Tetragonal Ba2HfSe4 from first principles

The starting structure is a calculated one from the Alexandria database (agm001074170).

Method
VASP relaxed the cell in HSE06, with PBE PAW potentials (Se, Ba_sv_GW, Hf_pv), a 520 eV cutoff, Gaussian smearing of 0.1 eV, 25% exact exchange screened at 0.2 1/Å, and energies, forces and stresses corrected to twice the k-points along each axis by r2SCAN's change. That geometry also served for SCAN (VASP). A copy was also relaxed with r2SCAN (VASP) and the machine-learned potential PET-MAD-S 1.6.

Computing times, on virtual CPUs of a shared Intel Xeon server
Method | k-points | One run
HSE06 (VASP) | 3×3×3 | 7.7 min on 8 CPUs
r2SCAN (VASP) | 7×7×7 | 4.2 min on 2 CPUs
SCAN (VASP) | 7×7×7 | 12 min on 1 CPU
SCAN+rVV10 (VASP) | 7×7×7 | 7.9 min on 2 CPUs
HSEsol (VASP) | 3×3×3 | 5 min on 6 CPUs
PET-MAD-S 1.6 | n/a | under 1 s on 1 CPU
One run is the wall time to compute the 7-atom cell from scratch, at fixed geometry with those k-points, plus any analysis of its bands, orbitals and charges, which differs between methods. Semilocal runs correct the energies, forces and stresses of HSE06 (VASP) and HSEsol (VASP) for a coarse k-mesh, and a single run's time leaves them out.

The HSE06 k-mesh is coarse, which can put its gap about 0.05 eV off.

Structure
The crystal is tetragonal, I4/mmm (No. 139), with a = 5.149 Å, c = 16.349 Å. Its sites are Se 4c (0, 1/2, 0), 4e (0, 0, 0.1635); Ba 4e (0, 0, 0.3585); Hf 2a (0, 0, 0). Hf has 6 Se at 2.57 to 2.67 Å.

Properties
Band gap (eV): HSE06 gives 1.16, r2SCAN gives 0.84, SCAN gives 0.79
Formation energy (eV/atom): HSE06 gives −1.972, r2SCAN gives −2.044, PET-MAD-S 1.6 gives −2.056
Volume per atom (Å³): HSE06 gives 30.96, r2SCAN gives 31.14, PET-MAD-S 1.6 gives 31.13
Bulk modulus (GPa): PET-MAD-S 1.6 gives 48
Harmonic-mean hole mass (m_e): r2SCAN gives 0.77

In HSE06 the gap is indirect; the conduction edge is mainly Hf d. PBEsol in the program VASP disagrees on the band gap, giving 0.36 eV. LDA in the program GPAW disagrees on the band gap, giving 0.39 eV.

Stability
At 0 K, PET-MAD-S 1.6 finds it unstable, with imaginary vibration in a supercell of 56 atoms (down to 31i cm⁻¹).